Crystal record: TaNb5CN5 (P3m1)

The starting structure is that of NbN (Fm-3m), with 1/6 of the Nb replaced by Ta and 1/6 of the N replaced by C in one ordered arrangement.

How was it computed?
r2SCAN: meta-GGA DFT (our DFT code), gave the structure
PBEsol: plane-wave DFT (our DFT code), relaxed for itself
PET-OMAD-S: machine-learned potential, relaxed for itself

Computing times, on virtual CPUs of a shared Intel Xeon (Granite Rapids) server
Method | k-points | One run
r2SCAN (our DFT code) | 11×11×2 | 2.1 min on 1 CPU
r2SCAN (VASP) | 11×11×2 | not given
PBEsol (our DFT code) | 11×11×2 | 53 s on 1 CPU
r2SCAN+rVV10 (VASP) | 11×11×2 | not given
PET-OMAD-S | n/a | under 1 s on 1 CPU
One run is the wall time to compute the 12-atom cell from scratch, at fixed geometry with those k-points, plus any analysis of its bands, orbitals and charges, which differs between methods.

A machine-learned potential finds that this structure, once disturbed, distorts and gains at least 41 meV per atom. The formation energy's elemental references include diamond-cubic C. The density of states is a broadened average over interpolated bands, and can be 20% or more from the value at the Fermi level itself.

Where are the atoms?
The crystal is trigonal (P3m1). Its primitive cell in fractional coordinates:
a, b, c = 3.136, 3.136, 15.285 Å; α, β, γ = 90°, 90°, 120°
C 0.6667 0.3333 0.3333
N 0 0 0.9943
N 0.3333 0.6667 0.1628
N 0 0 0.5044
N 0.3333 0.6667 0.6688
N 0.6667 0.3333 0.837
Nb 0.6667 0.3333 0.0777
Nb 0 0 0.2545
Nb 0.3333 0.6667 0.412
Nb 0.6667 0.3333 0.5888
Nb 0 0 0.7474
Ta 0.3333 0.6667 0.919

What does the calculation predict?
Formation energy (eV/atom): r2SCAN gives −1.034, PBEsol gives −1.067, PET-OMAD-S gives −1.104
Volume per atom (Å³): r2SCAN gives 10.85, PBEsol gives 10.60, PET-OMAD-S gives 10.64
Bulk modulus (GPa): PET-OMAD-S gives 286
Density of states within 0.4 eV of E_F (states/eV per atom): r2SCAN gives 0.42, PBEsol gives 0.44

It has no band gap in r2SCAN, and the states at the Fermi level are mainly Nb d.

What is known of its stability?
At 0 K, PET-OMAD-S finds it unstable, with imaginary vibration in a supercell of 48 atoms (down to 181i cm⁻¹).